Relaxed structures: BaCO3

One point defect at a time was put into BaCO3: C vacancy; O vacancy (site 1 of 2); Cu interstitial. The perfect cell has 40 atoms. Its lattice was held, and the atoms relaxed.

BaCO3 (P21/m), relaxed in r2SCAN+rVV10:
{"group": "P2_1/m", "cell": {"a": 4.524, "b": 5.292, "c": 6.657, "beta": 107.2}, "sites": [["Ba", "2e", 0.1146, 0.75, 0.2689], ["C", "2e", 0.4916, 0.75, 0.7454], ["O", "2e", 0.2244, 0.25, 0.1372], ["O", "4f", 0.3533, 0.5393, 0.6818]]}

A neutral C vacancy in BaCO3 (P21/m), 40-atom cell, relaxed in HSE06:
39
Lattice="-2.4615 5.2917 -6.5582 2.4615 5.2917 6.5582 6.6643 0 -6.5939" pbc="T T T"
Ba 4.426 5.257 -11.399
O 4.245 4.24 -8.744
O 4.212 6.466 -8.707
C 3.755 5.336 -8.289
O 2.767 5.308 -7.476
O 1.504 2.608 -5.72
O 6.042 2.619 -5.7
O 6.051 7.905 -5.722
O 1.375 7.951 -5.694
C 5.057 2.607 -4.878
C 5.026 7.906 -4.945
Ba 2.308 5.243 -4.829
Ba 6.851 5.295 -4.789
C 0.422 7.912 -4.836
O 4.509 6.796 -4.575
O 4.564 1.498 -4.477
O 0.001 3.7 -4.499
O 4.582 9.01 -4.477
O 4.618 3.714 -4.391
O -0.001 6.783 -4.402
O 6.724 6.295 -2.279
O 2.112 1.057 -2.168
O 2.05 4.13 -2.17
O 2.17 9.418 -2.166
O 2.116 6.348 -2.142
Ba -0.246 2.556 -1.803
Ba 4.28 2.647 -1.808
Ba 4.437 7.787 -1.842
C 1.618 5.245 -1.713
Ba -0.111 7.872 -1.748
C 1.674 10.516 -1.735
O 6.46 5.059 -1.624
O 5.163 5.131 -1.029
O 0.637 5.268 -0.887
C 2.952 7.888 1.63
Ba 4.81 5.239 1.688
O 2.482 6.773 2.048
O 2.407 3.709 2.207
O 3.137 5.202 5.635

A neutral C vacancy in BaCO3 (P21/m), 40-atom cell, relaxed in PBEsol:
39
Lattice="-2.388 5.2534 -6.4496 2.388 5.2534 6.4496 6.6482 0 -6.5533" pbc="T T T"
Ba 4.451 5.221 -11.277
O 4.284 4.185 -8.663
O 4.25 6.428 -8.627
C 3.784 5.289 -8.21
O 2.778 5.26 -7.403
O 1.54 2.587 -5.653
O 6.042 2.6 -5.664
O 6.048 7.849 -5.686
O 1.423 7.882 -5.63
C 5.037 2.588 -4.85
C 5.009 7.849 -4.909
Ba 2.305 5.205 -4.781
Ba 6.803 5.254 -4.77
C 0.455 7.853 -4.773
O 4.485 6.73 -4.54
O 4.54 1.47 -4.445
O 0.021 3.691 -4.43
O 4.583 3.705 -4.371
O 4.56 8.962 -4.438
O 0.02 6.718 -4.331
O 6.698 6.266 -2.297
O 2.122 1.067 -2.162
O 2.065 4.089 -2.164
O 2.177 9.333 -2.157
O 2.123 6.324 -2.131
Ba 4.423 7.736 -1.851
Ba -0.208 2.545 -1.778
Ba 4.272 2.624 -1.824
C 1.622 5.21 -1.705
Ba -0.085 7.815 -1.725
C 1.676 10.441 -1.728
O 6.419 5.015 -1.637
O 5.098 5.092 -1.05
O 0.625 5.228 -0.882
Ba 4.729 5.201 1.633
C 2.902 7.831 1.59
O 2.426 6.708 2.012
O 2.365 3.701 2.156
O 3.05 5.169 5.532

A neutral C vacancy in BaCO3 (P21/m), 40-atom cell, relaxed in r2SCAN:
39
Lattice="-2.3689 5.2979 -6.4655 2.3689 5.2979 6.4655 6.7388 0 -6.6226" pbc="T T T"
Ba 4.535 5.266 -11.362
O 4.381 4.229 -8.713
O 4.345 6.465 -8.68
C 3.881 5.329 -8.264
O 2.877 5.3 -7.459
O 1.554 2.61 -5.68
O 6.088 2.624 -5.722
O 1.434 7.945 -5.66
O 6.088 7.917 -5.746
C 5.056 7.917 -4.966
C 5.085 2.612 -4.911
Ba 2.336 5.252 -4.819
Ba 6.871 5.296 -4.836
C 0.469 7.919 -4.805
O 4.536 6.801 -4.597
O 4.589 1.498 -4.508
O 0.034 3.711 -4.467
O 4.608 9.026 -4.495
O 4.631 3.725 -4.435
O 0.031 6.791 -4.364
O 6.787 6.303 -2.332
O 2.168 1.063 -2.173
O 2.108 4.139 -2.17
O 2.22 9.425 -2.162
O 2.161 6.369 -2.135
Ba 4.336 2.646 -1.852
Ba 4.486 7.801 -1.876
Ba -0.179 2.571 -1.781
O 6.497 5.044 -1.682
C 1.662 5.256 -1.713
Ba -0.069 7.89 -1.728
C 1.721 10.531 -1.738
O 5.174 5.135 -1.086
O 0.667 5.271 -0.893
Ba 4.742 5.245 1.613
C 2.897 7.899 1.574
O 2.419 6.78 1.991
O 2.363 3.723 2.136
O 3.08 5.218 5.537

A neutral C vacancy in BaCO3 (P21/m), 40-atom cell, relaxed in r2SCAN+rVV10:
39
Lattice="-2.2122 5.2925 -6.2786 2.2122 5.2925 6.2786 6.8287 0 -6.6277" pbc="T T T"
Ba 4.68 5.262 -11.247
O 4.575 4.213 -8.611
O 4.535 6.448 -8.583
C 4.071 5.313 -8.165
O 3.063 5.283 -7.366
O 6.104 7.91 -5.766
O 6.122 2.63 -5.734
O 1.623 2.609 -5.589
O 1.507 7.928 -5.579
C 5.074 7.909 -4.983
C 5.108 2.616 -4.937
Ba 6.875 5.289 -4.88
Ba 2.37 5.248 -4.776
C 0.531 7.909 -4.736
O 4.559 6.794 -4.607
O 4.605 1.501 -4.545
O 4.65 3.727 -4.462
O 4.626 9.018 -4.512
O 0.085 3.713 -4.402
O 0.081 6.784 -4.299
O 6.84 6.288 -2.388
O 2.243 1.062 -2.154
O 2.185 4.139 -2.145
O 2.229 6.368 -2.106
O 2.291 9.413 -2.137
Ba 4.403 2.638 -1.9
Ba 4.549 7.795 -1.914
Ba -0.082 2.579 -1.735
O 6.55 5.038 -1.724
C 1.73 5.254 -1.69
Ba 0.011 7.883 -1.683
C 1.787 10.521 -1.723
O 5.21 5.127 -1.169
O 0.724 5.262 -0.883
Ba 4.616 5.24 1.475
C 2.797 7.894 1.461
O 2.314 6.776 1.875
O 2.27 3.721 2.012
O 2.974 5.217 5.345

A neutral O vacancy (site 1 of 2) in BaCO3 (P21/m), 40-atom cell, relaxed in HSE06:
39
Lattice="-2.4615 5.2917 -6.5582 2.4615 5.2917 6.5582 6.6643 0 -6.5939" pbc="T T T"
Ba 4.444 5.276 -11.394
O 4.208 4.166 -8.737
O 4.208 6.385 -8.737
C 3.738 5.276 -8.299
O 2.745 5.276 -7.485
O 1.478 2.595 -5.705
O 6.063 2.633 -5.685
O 6.063 7.918 -5.685
O 1.478 7.957 -5.705
C 0.483 2.609 -4.89
C 5.046 2.624 -4.902
C 0.483 7.942 -4.89
C 5.046 7.928 -4.902
Ba 2.328 5.276 -4.796
Ba 6.87 5.276 -4.757
O 4.572 1.512 -4.48
O 0.026 3.727 -4.461
O 4.558 3.73 -4.475
O 0.026 6.825 -4.461
O 4.558 6.821 -4.475
O 4.572 9.04 -4.48
O 2.112 1.094 -2.202
O 2.112 9.458 -2.202
O 2.098 4.166 -2.108
O 2.098 6.386 -2.108
O 6.586 4.185 -1.999
O 6.586 6.367 -1.999
Ba -0.236 2.609 -1.777
Ba 4.351 2.633 -1.823
Ba -0.236 7.943 -1.777
Ba 4.351 7.919 -1.823
C 1.618 5.276 -1.678
C 6.062 5.276 -1.546
O 0.613 5.276 -0.882
Ba 4.814 5.276 1.704
O 2.464 3.753 2.106
O 2.464 6.798 2.106
C 4.116 5.276 4.805
O 3.146 5.276 5.646

A neutral O vacancy (site 1 of 2) in BaCO3 (P21/m), 40-atom cell, relaxed in PBEsol:
39
Lattice="-2.388 5.2534 -6.4496 2.388 5.2534 6.4496 6.6482 0 -6.5533" pbc="T T T"
Ba 4.468 5.238 -11.27
O 4.241 4.119 -8.654
O 4.241 6.356 -8.654
C 3.764 5.238 -8.218
O 2.754 5.238 -7.407
O 1.519 2.585 -5.636
O 6.064 2.617 -5.649
O 1.519 7.891 -5.636
O 6.064 7.859 -5.649
C 5.031 2.606 -4.869
C 5.031 7.869 -4.869
C 0.509 2.593 -4.822
C 0.509 7.882 -4.822
Ba 2.325 5.238 -4.747
Ba 6.826 5.238 -4.743
O 4.549 1.485 -4.448
O 0.044 3.716 -4.387
O 4.537 3.721 -4.441
O 0.044 6.759 -4.387
O 4.537 6.754 -4.441
O 4.549 8.99 -4.448
O 2.117 1.103 -2.202
O 2.117 9.373 -2.202
O 2.102 4.119 -2.102
O 2.102 6.356 -2.102
O 6.554 4.14 -2.018
O 6.554 6.335 -2.018
Ba -0.203 2.592 -1.752
Ba 4.334 2.616 -1.831
Ba -0.203 7.883 -1.752
Ba 4.334 7.859 -1.831
C 1.616 5.238 -1.671
C 6.017 5.238 -1.573
O 0.598 5.238 -0.873
Ba 4.737 5.238 1.639
O 2.414 3.743 2.062
O 2.414 6.732 2.062
C 4.043 5.238 4.699
O 3.062 5.238 5.544

A neutral O vacancy (site 1 of 2) in BaCO3 (P21/m), 40-atom cell, relaxed in r2SCAN:
39
Lattice="-2.3689 5.2979 -6.4655 2.3689 5.2979 6.4655 6.7388 0 -6.6226" pbc="T T T"
Ba 4.555 5.282 -11.353
O 4.337 4.167 -8.703
O 4.337 6.397 -8.703
C 3.859 5.282 -8.27
O 2.851 5.282 -7.462
O 1.534 2.612 -5.664
O 6.111 2.638 -5.704
O 6.111 7.926 -5.704
O 1.534 7.952 -5.664
C 0.525 2.616 -4.853
C 5.08 2.628 -4.928
C 0.525 7.948 -4.853
C 5.08 7.936 -4.928
Ba 2.356 5.282 -4.785
Ba 6.894 5.282 -4.805
O 4.599 1.51 -4.509
O 4.584 3.739 -4.505
O 4.584 6.825 -4.505
O 4.599 9.054 -4.509
O 0.057 3.734 -4.419
O 0.057 6.83 -4.419
O 2.16 1.099 -2.21
O 2.16 9.465 -2.21
O 2.145 4.167 -2.104
O 6.634 4.186 -2.066
O 2.145 6.397 -2.104
O 6.634 6.378 -2.066
Ba 4.395 2.636 -1.861
Ba 4.395 7.928 -1.861
Ba -0.18 2.614 -1.755
Ba -0.18 7.95 -1.755
C 1.657 5.282 -1.679
C 6.096 5.282 -1.619
O 0.638 5.282 -0.888
Ba 4.75 5.282 1.616
O 2.412 3.763 2.04
O 2.412 6.801 2.04
C 4.067 5.282 4.704
O 3.089 5.282 5.548

A neutral O vacancy (site 1 of 2) in BaCO3 (P21/m), 40-atom cell, relaxed in r2SCAN+rVV10:
39
Lattice="-2.2122 5.2925 -6.2786 2.2122 5.2925 6.2786 6.8287 0 -6.6277" pbc="T T T"
Ba 4.711 5.277 -11.225
O 4.527 4.162 -8.59
O 4.527 6.391 -8.59
C 4.045 5.277 -8.161
O 3.027 5.277 -7.366
O 6.151 2.638 -5.71
O 6.151 7.915 -5.71
O 1.604 2.622 -5.576
O 1.604 7.931 -5.576
C 5.108 2.627 -4.95
C 5.108 7.926 -4.95
Ba 6.9 5.277 -4.853
C 0.586 7.936 -4.778
Ba 2.391 5.277 -4.739
O 4.621 1.509 -4.539
O 4.606 3.738 -4.533
O 4.606 6.816 -4.533
O 4.621 9.044 -4.539
O 0.111 3.731 -4.34
O 0.111 6.822 -4.34
O 2.228 1.099 -2.202
O 2.228 9.454 -2.202
O 2.216 4.162 -2.07
O 6.672 4.182 -2.14
O 2.216 6.391 -2.07
O 6.672 6.372 -2.14
Ba 4.451 2.632 -1.906
Ba 4.451 7.921 -1.906
Ba -0.09 2.612 -1.707
C 1.72 5.277 -1.653
C 6.13 5.277 -1.697
Ba -0.09 7.941 -1.707
O 0.685 5.277 -0.883
Ba 4.628 5.277 1.454
C 2.798 7.91 1.501
O 2.315 3.76 1.916
O 2.315 6.793 1.916
C 3.977 5.277 4.524
O 2.996 5.277 5.363

A neutral Cu interstitial in BaCO3 (P21/m), 40-atom cell, spin-polarized, relaxed in HSE06:
{"group": "P-1", "cell": {"a": 8.779, "b": 8.779, "c": 9.375, "alpha": 70.97, "beta": 70.97, "gamma": 74.14}, "sites": [["Ba", "2i", 0.1162, 0.865, 0.7969], ["Ba", "2i", 0.1434, 0.3866, 0.6943], ["Ba", "2i", 0.3607, 0.1132, 0.2964], ["Ba", "2i", 0.3855, 0.6473, 0.2058], ["C", "2i", 0.0042, 0.2555, 0.4983], ["C", "2i", 0.2425, 0.0026, 0.0023], ["C", "2i", 0.282, 0.51, 0.9918], ["C", "2i", 0.4933, 0.2427, 0.5012], ["Cu", "1c", 0, 0.5, 0], ["O", "2i", 0.0081, 0.2638, 0.3584], ["O", "2i", 0.0994, 0.6402, 0.4312], ["O", "2i", 0.1097, 0.1499, 0.5654], ["O", "2i", 0.1387, 0.1063, 0.9314], ["O", "2i", 0.175, 0.6147, 0.0616], ["O", "2i", 0.2258, 0.9907, 0.1468], ["O", "2i", 0.2969, 0.5265, 0.8467], ["O", "2i", 0.3561, 0.9049, 0.9326], ["O", "2i", 0.374, 0.3951, 0.066], ["O", "2i", 0.3911, 0.351, 0.432], ["O", "2i", 0.4007, 0.8606, 0.5677], ["O", "2i", 0.4824, 0.2316, 0.6442]]}

A neutral Cu interstitial in BaCO3 (P21/m), 40-atom cell, spin-polarized, relaxed in PBEsol:
{"group": "P-1", "cell": {"a": 8.654, "b": 8.654, "c": 9.335, "alpha": 70.93, "beta": 70.93, "gamma": 74.75}, "sites": [["Ba", "2i", 0.1146, 0.8642, 0.7979], ["Ba", "2i", 0.1443, 0.3896, 0.6946], ["Ba", "2i", 0.3603, 0.1121, 0.2987], ["Ba", "2i", 0.3838, 0.6475, 0.2042], ["C", "2i", 0.0055, 0.2553, 0.4994], ["C", "2i", 0.242, 0.0015, 0.0019], ["C", "2i", 0.2808, 0.5084, 0.9908], ["C", "2i", 0.4933, 0.2434, 0.5014], ["Cu", "1c", 0, 0.5, 0], ["O", "2i", 0.0104, 0.2632, 0.3576], ["O", "2i", 0.1001, 0.6387, 0.4298], ["O", "2i", 0.1125, 0.1486, 0.5678], ["O", "2i", 0.1373, 0.1081, 0.9304], ["O", "2i", 0.167, 0.6117, 0.063], ["O", "2i", 0.2261, 0.9888, 0.1481], ["O", "2i", 0.3006, 0.5292, 0.8424], ["O", "2i", 0.3556, 0.9009, 0.9314], ["O", "2i", 0.3745, 0.3933, 0.0664], ["O", "2i", 0.39, 0.3538, 0.4312], ["O", "2i", 0.3992, 0.8616, 0.5684], ["O", "2i", 0.4818, 0.2314, 0.6465]]}

A neutral Cu interstitial in BaCO3 (P21/m), 40-atom cell, spin-polarized, relaxed in r2SCAN:
{"group": "P-1", "cell": {"a": 8.688, "b": 8.688, "c": 9.448, "alpha": 70.9, "beta": 70.9, "gamma": 75.15}, "sites": [["Ba", "2i", 0.1152, 0.8646, 0.7987], ["Ba", "2i", 0.1443, 0.3911, 0.694], ["Ba", "2i", 0.359, 0.1118, 0.2998], ["Ba", "2i", 0.3857, 0.6495, 0.2032], ["C", "2i", 0.0041, 0.2542, 0.5007], ["C", "2i", 0.2434, 0.0039, 0.0007], ["C", "2i", 0.2812, 0.5091, 0.9928], ["C", "2i", 0.4937, 0.2447, 0.5002], ["Cu", "1c", 0, 0.5, 0], ["O", "2i", 0.0088, 0.2619, 0.361], ["O", "2i", 0.1006, 0.6412, 0.4296], ["O", "2i", 0.1098, 0.1488, 0.5681], ["O", "2i", 0.1396, 0.1087, 0.93], ["O", "2i", 0.1701, 0.612, 0.0635], ["O", "2i", 0.2264, 0.9909, 0.1451], ["O", "2i", 0.2997, 0.5291, 0.8468], ["O", "2i", 0.3573, 0.9059, 0.9308], ["O", "2i", 0.3728, 0.3941, 0.0673], ["O", "2i", 0.392, 0.3544, 0.4309], ["O", "2i", 0.3998, 0.8588, 0.5688], ["O", "2i", 0.482, 0.2321, 0.6433]]}

A neutral Cu interstitial in BaCO3 (P21/m), 40-atom cell, spin-polarized, relaxed in r2SCAN+rVV10:
{"group": "P-1", "cell": {"a": 8.504, "b": 8.504, "c": 9.516, "alpha": 70.88, "beta": 70.88, "gamma": 76.97}, "sites": [["Ba", "2i", 0.1151, 0.8655, 0.8018], ["Ba", "2i", 0.1455, 0.3967, 0.6914], ["Ba", "2i", 0.3556, 0.1098, 0.3048], ["Ba", "2i", 0.3908, 0.6552, 0.1986], ["C", "2i", 0.001, 0.2513, 0.5039], ["C", "2i", 0.2469, 0.0091, 0.9986], ["C", "2i", 0.2808, 0.5094, 0.996], ["C", "2i", 0.4947, 0.2482, 0.4977], ["Cu", "1c", 0, 0.5, 0], ["O", "2i", 0.0062, 0.2577, 0.3654], ["O", "2i", 0.1046, 0.6442, 0.4273], ["O", "2i", 0.1078, 0.1477, 0.5708], ["O", "2i", 0.1431, 0.1141, 0.9282], ["O", "2i", 0.1711, 0.6138, 0.0659], ["O", "2i", 0.2265, 0.993, 0.1431], ["O", "2i", 0.3005, 0.5313, 0.8505], ["O", "2i", 0.3636, 0.9138, 0.9285], ["O", "2i", 0.3698, 0.3919, 0.0706], ["O", "2i", 0.3946, 0.3599, 0.4286], ["O", "2i", 0.398, 0.8547, 0.5712], ["O", "2i", 0.4805, 0.2324, 0.641]]}
